Relaxed structures: TaV2Ge6

In TaV2Ge6, one V atom in 8 was replaced by Zr, Mo or Hf. All runs used one cell of 36 atoms, in which the atoms and the lattice relaxed.

TaV2Ge6 (C222), relaxed in r2SCAN+rVV10:
{"group": "C222", "cell": {"a": 4.853, "b": 8.348, "c": 6.609}, "sites": [["Ge", "4g", 0, 0.3355, 0], ["Ge", "8l", 0.2448, 0.4141, 0.3394], ["Ta", "2a", 0, 0, 0], ["V", "4k", 0.25, 0.25, 0.6702]]}

TaV2Ge6 (C222), relaxed in HISS:
{"group": "C222", "cell": {"a": 4.818, "b": 8.292, "c": 6.56}, "sites": [["Ge", "4g", 0, 0.336, 0], ["Ge", "8l", 0.244, 0.4128, 0.3406], ["Ta", "2a", 0, 0, 0], ["V", "4k", 0.25, 0.25, 0.6713]]}

Zr substituting for V in TaV2Ge6 (C222), 1 in 8, relaxed in r2SCAN:
36
Lattice="-4.8968 0.0052 -6.668 4.8968 -0.0052 -6.668 -4.8878 -8.4318 0" pbc="T T T"
Ge -3.643 -7.761 -11.141
Ge -3.688 -4.887 -11.141
Ge -1.197 -3.479 -11.077
Ge -1.247 -0.737 -11.077
Ge -6.191 -7.742 -8.929
Zr -3.666 -6.324 -8.863
Ge -1.14 -4.905 -8.929
Ge -3.696 -3.454 -8.944
Ge 1.194 -3.491 -8.933
V -1.222 -2.108 -8.868
Ge 1.252 -0.761 -8.944
Ge -3.638 -0.725 -8.933
Ta -4.887 -8.428 -6.674
Ge -7.341 -7.033 -6.671
Ge 0.009 -5.614 -6.671
Ta -2.445 -4.219 -6.674
Ta 2.445 -4.196 -6.678
Ge -4.893 -2.82 -6.673
Ge -0.001 -2.821 -6.671
Ge -2.443 -1.395 -6.671
Ge 2.449 -1.396 -6.673
Ta -4.889 -0.02 -6.678
Ge -2.395 -7.056 -6.579
Ge -4.937 -5.592 -6.579
V -3.668 -2.124 -4.476
V 1.224 -2.092 -4.476
Ge -3.658 -7.714 -4.398
V -6.137 -6.318 -4.445
V -1.195 -6.33 -4.445
Ge -3.674 -4.933 -4.398
Ge -1.201 -3.486 -4.408
Ge -1.243 -0.73 -4.408
Ge -6.095 -7.733 -2.258
Ge -1.236 -4.914 -2.258
V -3.666 -6.324 -2.207
V -1.222 -2.108 -2.199

Zr substituting for V in TaV2Ge6 (C222), 1 in 8, relaxed in PBEsol:
36
Lattice="-4.8647 0.0044 -6.6513 4.8647 -0.0044 -6.6513 -4.8572 -8.3827 0" pbc="T T T"
Ge -3.624 -7.71 -11.11
Ge -3.661 -4.864 -11.11
Ge -1.192 -3.46 -11.05
Ge -1.236 -0.731 -11.05
Ge -6.146 -7.695 -8.907
Ge -1.14 -4.879 -8.907
Ge 1.192 -3.468 -8.91
Ge -3.667 -3.437 -8.922
Ge 1.238 -0.755 -8.922
Ge -3.62 -0.723 -8.91
Zr -3.643 -6.287 -8.84
V -1.214 -2.096 -8.848
Ta -4.856 -8.379 -6.657
Ge -7.294 -6.989 -6.655
Ge 0.008 -5.585 -6.655
Ta -2.43 -4.195 -6.657
Ta 2.429 -4.172 -6.661
Ge -4.862 -2.801 -6.658
Ge -0.001 -2.801 -6.655
Ge -2.428 -1.39 -6.655
Ge 2.433 -1.39 -6.658
Ta -4.858 -0.019 -6.661
Ge -2.383 -7.009 -6.565
Ge -4.902 -5.565 -6.565
V -3.645 -2.112 -4.464
V 1.217 -2.08 -4.464
Ge -3.638 -7.668 -4.386
V -6.097 -6.282 -4.432
V -1.189 -6.292 -4.432
Ge -3.648 -4.906 -4.386
Ge -1.197 -3.466 -4.396
Ge -1.231 -0.726 -4.396
Ge -6.056 -7.684 -2.251
Ge -1.23 -4.89 -2.251
V -3.643 -6.287 -2.201
V -1.214 -2.096 -2.196

Zr substituting for V in TaV2Ge6 (C222), 1 in 8, relaxed in HSE06:
36
Lattice="-4.8757 0.0051 -6.642 4.8757 -0.0051 -6.642 -4.8668 -8.4022 0" pbc="T T T"
Ge -3.627 -7.728 -11.096
Ge -3.673 -4.875 -11.096
Ge -1.194 -3.463 -11.031
Ge -1.24 -0.738 -11.031
Ge -6.168 -7.711 -8.898
Ge -1.132 -4.892 -8.898
Ge 1.183 -3.473 -8.902
Ge -3.686 -3.442 -8.916
Ge 1.252 -0.759 -8.916
Ge -3.617 -0.728 -8.902
Zr -3.65 -6.302 -8.827
V -1.217 -2.101 -8.832
Ta -4.865 -8.398 -6.65
Ta -2.435 -4.205 -6.65
Ta 2.432 -4.18 -6.654
Ta -4.866 -0.021 -6.654
Ge -7.307 -7.011 -6.644
Ge -2.384 -7.035 -6.551
Ge -4.916 -5.568 -6.551
Ge 0.006 -5.592 -6.644
Ge -4.871 -2.812 -6.645
Ge -0.001 -2.812 -6.645
Ge -2.432 -1.389 -6.645
Ge 2.438 -1.389 -6.645
V -3.654 -2.114 -4.458
V 1.221 -2.087 -4.458
Ge -3.643 -7.683 -4.376
V -6.111 -6.296 -4.429
V -1.189 -6.307 -4.429
Ge -3.657 -4.92 -4.376
Ge -1.196 -3.47 -4.387
Ge -1.237 -0.731 -4.387
Ge -6.07 -7.703 -2.252
Ge -1.23 -4.901 -2.252
V -3.65 -6.302 -2.195
V -1.217 -2.101 -2.188

Mo substituting for V in TaV2Ge6 (C222), 1 in 8, relaxed in r2SCAN:
36
Lattice="-4.8777 0.001 -6.629 4.8777 -0.001 -6.629 -4.8759 -8.3852 0" pbc="T T T"
Ge -3.613 -7.69 -11.035
Ge -3.701 -4.887 -11.035
Ge -1.195 -3.472 -11.009
Ge -1.243 -0.721 -11.009
Ge -6.123 -7.669 -8.88
Ge -1.19 -4.909 -8.88
Ge -3.678 -3.457 -8.875
Ge 1.193 -3.472 -8.877
Ge -3.631 -0.72 -8.877
Ge 1.24 -0.736 -8.875
Mo -3.657 -6.289 -8.824
V -1.219 -2.096 -8.818
Ge -7.31 -6.997 -6.635
Ge -2.43 -7.022 -6.607
Ge -4.884 -5.556 -6.607
Ge -0.004 -5.581 -6.635
Ta -2.436 -4.182 -6.622
Ge -4.878 -2.81 -6.63
Ge -0.004 -2.81 -6.629
Ge -2.434 -1.383 -6.629
Ge 2.44 -1.383 -6.63
Ta -0.002 -0.011 -6.622
Ge -3.637 -7.664 -4.375
V -6.081 -6.298 -4.441
V -1.232 -6.279 -4.441
Ge -3.676 -4.914 -4.375
Ge -1.193 -3.47 -4.377
V -3.657 -2.097 -4.444
V 1.219 -2.096 -4.444
Ge -1.245 -0.722 -4.377
Ge -6.102 -7.673 -2.25
V -3.657 -6.289 -2.185
Ge -1.212 -4.905 -2.25
V -1.219 -2.096 -2.187
Ta -4.876 -8.384 -0.002
Ta -2.438 -4.194 -0.002

Mo substituting for V in TaV2Ge6 (C222), 1 in 8, relaxed in PBEsol:
36
Lattice="-4.8462 0.0013 -6.6151 4.8462 -0.0013 -6.6151 -4.844 -8.3405 0" pbc="T T T"
Ge -3.595 -7.648 -11.012
Ge -3.671 -4.863 -11.012
Ge -1.191 -3.453 -10.987
Ge -1.231 -0.717 -10.987
Ge -6.082 -7.629 -8.861
Ge -1.184 -4.881 -8.861
Ge 1.19 -3.453 -8.859
Ge -3.65 -3.438 -8.858
Ge -3.612 -0.717 -8.859
Ge 1.228 -0.732 -8.858
Mo -3.633 -6.255 -8.806
V -1.211 -2.085 -8.801
Ge -7.262 -6.955 -6.622
Ge -2.413 -6.979 -6.592
Ge -0.004 -5.555 -6.622
Ge -4.853 -5.531 -6.592
Ta -2.421 -4.162 -6.609
Ge -4.847 -2.79 -6.616
Ge -0.003 -2.791 -6.615
Ge -2.419 -1.38 -6.615
Ge 2.424 -1.38 -6.616
Ta -0.001 -0.009 -6.609
Ge -3.618 -7.623 -4.365
V -6.046 -6.263 -4.429
V -1.22 -6.248 -4.429
Ge -3.648 -4.888 -4.365
Ge -1.19 -3.451 -4.368
V -3.634 -2.085 -4.433
V 1.212 -2.085 -4.433
Ge -1.232 -0.719 -4.368
Ge -6.059 -7.631 -2.244
V -3.633 -6.255 -2.182
Ge -1.207 -4.88 -2.244
V -1.211 -2.085 -2.185
Ta -2.422 -4.171 -0.003
Ta 0 0.001 -0.003

Mo substituting for V in TaV2Ge6 (C222), 1 in 8, relaxed in HSE06:
36
Lattice="-4.8566 0.0011 -6.6048 4.8566 -0.0011 -6.6048 -4.8548 -8.3526 0" pbc="T T T"
Ge -3.593 -7.657 -10.993
Ge -3.69 -4.872 -10.993
Ge -1.188 -3.454 -10.966
Ge -1.239 -0.722 -10.966
Ge -6.094 -7.632 -8.851
Ge -1.188 -4.897 -8.851
Mo -3.641 -6.264 -8.791
Ge 1.185 -3.454 -8.848
Ge -3.666 -3.442 -8.847
V -1.214 -2.088 -8.783
Ge -3.613 -0.723 -8.848
Ge 1.239 -0.734 -8.847
Ge -7.277 -6.971 -6.612
Ge -2.419 -6.998 -6.582
Ge -0.005 -5.558 -6.612
Ge -4.863 -5.531 -6.582
Ta -2.426 -4.163 -6.596
Ge -4.858 -2.801 -6.606
Ge -0.004 -2.802 -6.605
Ge -2.423 -1.374 -6.605
Ge 2.43 -1.375 -6.606
Ta -0.001 -0.014 -6.596
Ge -3.62 -7.628 -4.354
V -6.05 -6.277 -4.427
V -1.233 -6.252 -4.427
Ge -3.662 -4.901 -4.354
Ge -1.187 -3.451 -4.356
V -3.64 -2.09 -4.43
V 1.213 -2.086 -4.43
Ge -1.24 -0.725 -4.356
Ge -6.076 -7.639 -2.244
V -3.641 -6.264 -2.172
Ge -1.206 -4.89 -2.244
V -1.214 -2.088 -2.177
Ta -4.853 -8.351 -0.003
Ta -2.43 -4.178 -0.003

Hf substituting for V in TaV2Ge6 (C222), 1 in 8, relaxed in r2SCAN:
36
Lattice="-4.893 0.0044 -6.6625 4.893 -0.0044 -6.6625 -4.8854 -8.424 0" pbc="T T T"
Ge -3.645 -7.75 -11.125
Ge -3.683 -4.887 -11.125
Ge -1.196 -3.477 -11.068
Ge -1.247 -0.735 -11.068
Ge -6.184 -7.732 -8.922
Hf -3.664 -6.318 -8.854
Ge -1.144 -4.904 -8.922
Ge -3.696 -3.456 -8.936
Ge 1.194 -3.488 -8.926
V -1.221 -2.106 -8.86
Ge 1.253 -0.756 -8.936
Ge -3.637 -0.725 -8.926
Ta -4.883 -8.416 -6.672
Ge -7.338 -7.03 -6.664
Ge 0.009 -5.606 -6.664
Ta -2.446 -4.22 -6.672
Ta 2.443 -4.193 -6.672
Ge -4.889 -2.817 -6.666
Ge -0.001 -2.818 -6.666
Ge -2.442 -1.394 -6.666
Ge 2.446 -1.395 -6.666
Ta -4.885 -0.019 -6.672
Ge -2.395 -7.047 -6.581
Ge -4.933 -5.589 -6.581
V -3.666 -2.12 -4.47
V 1.223 -2.092 -4.47
Ge -3.654 -7.707 -4.396
V -6.136 -6.311 -4.441
V -1.192 -6.325 -4.441
Ge -3.674 -4.929 -4.396
Ge -1.203 -3.485 -4.405
Ge -1.24 -0.727 -4.405
Ge -6.098 -7.724 -2.256
Ge -1.23 -4.912 -2.256
V -3.664 -6.318 -2.205
V -1.221 -2.106 -2.198

Hf substituting for V in TaV2Ge6 (C222), 1 in 8, relaxed in PBEsol:
36
Lattice="-4.8619 0.0037 -6.6467 4.8619 -0.0037 -6.6467 -4.8556 -8.3765 0" pbc="T T T"
Ge -3.626 -7.701 -11.097
Ge -3.658 -4.863 -11.097
Ge -1.191 -3.458 -11.043
Ge -1.237 -0.73 -11.043
Ge -6.141 -7.687 -8.901
Ge -1.142 -4.878 -8.901
Ge 1.192 -3.466 -8.904
Ge -3.667 -3.438 -8.915
Ge 1.239 -0.751 -8.915
Ge -3.62 -0.722 -8.904
Hf -3.642 -6.282 -8.832
V -1.214 -2.094 -8.842
Ta -4.853 -8.369 -6.656
Ta -2.43 -4.196 -6.656
Ta 2.428 -4.17 -6.656
Ge -4.858 -2.798 -6.653
Ge -0.001 -2.799 -6.65
Ge -2.427 -1.389 -6.65
Ge 2.43 -1.39 -6.653
Ta -4.855 -0.018 -6.656
Ge -7.292 -6.986 -6.65
Ge -2.383 -7.002 -6.565
Ge -4.9 -5.563 -6.565
Ge 0.008 -5.579 -6.65
V -3.643 -2.108 -4.459
V 1.215 -2.08 -4.459
Ge -3.636 -7.662 -4.385
V -6.097 -6.276 -4.429
V -1.186 -6.289 -4.429
Ge -3.647 -4.903 -4.385
Ge -1.199 -3.465 -4.394
Ge -1.229 -0.724 -4.394
Ge -6.058 -7.677 -2.25
Ge -1.225 -4.888 -2.25
V -3.642 -6.282 -2.2
V -1.214 -2.094 -2.195

Hf substituting for V in TaV2Ge6 (C222), 1 in 8, relaxed in r2SCAN+rVV10:
36
Lattice="-4.8768 0.0045 -6.6471 4.8768 -0.0045 -6.6471 -4.869 -8.3949 0" pbc="T T T"
Ge -3.632 -7.722 -11.099
Ge -3.672 -4.87 -11.099
Ge -1.192 -3.466 -11.042
Ge -1.243 -0.732 -11.042
Ge -6.163 -7.705 -8.902
Ge -1.141 -4.887 -8.902
Ge 1.19 -3.476 -8.905
Ge -3.684 -3.445 -8.915
Ge 1.249 -0.753 -8.915
Ge -3.624 -0.722 -8.905
Hf -3.652 -6.296 -8.833
V -1.217 -2.099 -8.84
Ta -4.866 -8.387 -6.656
Ta -2.438 -4.205 -6.656
Ta 2.435 -4.179 -6.656
Ge -4.872 -2.808 -6.651
Ge -0.001 -2.809 -6.65
Ge -2.434 -1.388 -6.65
Ge 2.438 -1.39 -6.651
Ta -4.869 -0.019 -6.656
Ge -7.313 -7.005 -6.649
Ge -2.388 -7.023 -6.566
Ge -4.916 -5.569 -6.566
Ge 0.009 -5.587 -6.649
V -3.654 -2.112 -4.46
V 1.219 -2.086 -4.46
Ge -3.641 -7.68 -4.386
V -6.116 -6.289 -4.431
V -1.188 -6.304 -4.431
Ge -3.662 -4.912 -4.386
Ge -1.199 -3.473 -4.395
Ge -1.236 -0.725 -4.395
Ge -6.078 -7.697 -2.251
Ge -1.226 -4.895 -2.251
V -3.652 -6.296 -2.199
V -1.217 -2.099 -2.193

Hf substituting for V in TaV2Ge6 (C222), 1 in 8, relaxed in HSE06:
36
Lattice="-4.8736 0.0043 -6.6385 4.8736 -0.0043 -6.6385 -4.8661 -8.3972 0" pbc="T T T"
Ge -3.629 -7.722 -11.086
Ge -3.67 -4.874 -11.086
Ge -1.193 -3.462 -11.025
Ge -1.24 -0.737 -11.025
Ge -6.165 -7.706 -8.894
Ge -1.134 -4.89 -8.894
Ge 1.183 -3.47 -8.898
Ge -3.686 -3.443 -8.911
Ge 1.253 -0.756 -8.911
Ge -3.616 -0.728 -8.898
Hf -3.65 -6.298 -8.821
V -1.217 -2.099 -8.828
Ta 2.431 -4.177 -6.651
Ta -4.864 -0.021 -6.651
Ta -4.863 -8.39 -6.65
Ge -7.306 -7.009 -6.64
Ge -2.384 -7.029 -6.551
Ge -4.915 -5.567 -6.551
Ge 0.006 -5.587 -6.64
Ta -2.436 -4.206 -6.65
Ge -4.869 -2.81 -6.641
Ge -0.001 -2.81 -6.641
Ge -2.432 -1.388 -6.641
Ge 2.435 -1.389 -6.641
V -3.653 -2.112 -4.454
V 1.22 -2.087 -4.454
Ge -3.642 -7.679 -4.375
V -6.113 -6.291 -4.426
V -1.187 -6.305 -4.426
Ge -3.657 -4.917 -4.375
Ge -1.198 -3.469 -4.385
Ge -1.235 -0.73 -4.385
Ge -6.071 -7.697 -2.252
Ge -1.228 -4.899 -2.252
V -3.65 -6.298 -2.195
V -1.217 -2.099 -2.188

Hf substituting for V in TaV2Ge6 (C222), 1 in 8, relaxed in HISS:
36
Lattice="-4.8468 0.0039 -6.5971 4.8468 -0.0039 -6.5971 -4.8402 -8.3508 0" pbc="T T T"
Ge -3.609 -7.677 -11.019
Ge -3.651 -4.85 -11.019
Ge -1.206 -3.436 -10.955
Ge -1.214 -0.739 -10.955
Ge -3.685 -3.421 -8.858
Ge 1.265 -0.754 -8.858
Ge -6.135 -7.661 -8.843
Hf -3.63 -6.263 -8.765
Ge -1.125 -4.865 -8.843
Ge 1.155 -3.455 -8.846
V -1.21 -2.088 -8.766
Ge -3.575 -0.721 -8.846
Ta -4.837 -8.342 -6.616
Ge -7.259 -6.97 -6.596
Ge -0.001 -5.556 -6.596
Ta -2.423 -4.184 -6.616
Ta 2.415 -4.152 -6.619
Ge -4.838 -2.796 -6.589
Ge -0.003 -2.795 -6.594
Ge -2.417 -1.38 -6.594
Ge 2.418 -1.38 -6.589
Ta -4.835 -0.023 -6.619
Ge -2.367 -6.995 -6.512
Ge -4.893 -5.531 -6.512
V -6.078 -6.255 -4.399
V -1.182 -6.271 -4.399
Ge -1.207 -3.441 -4.356
V -3.633 -2.097 -4.42
V 1.213 -2.078 -4.42
Ge -1.213 -0.734 -4.356
Ge -3.623 -7.63 -4.347
Ge -3.637 -4.896 -4.347
Ge -6.043 -7.658 -2.243
V -3.63 -6.263 -2.175
Ge -1.217 -4.868 -2.243
V -1.21 -2.088 -2.162
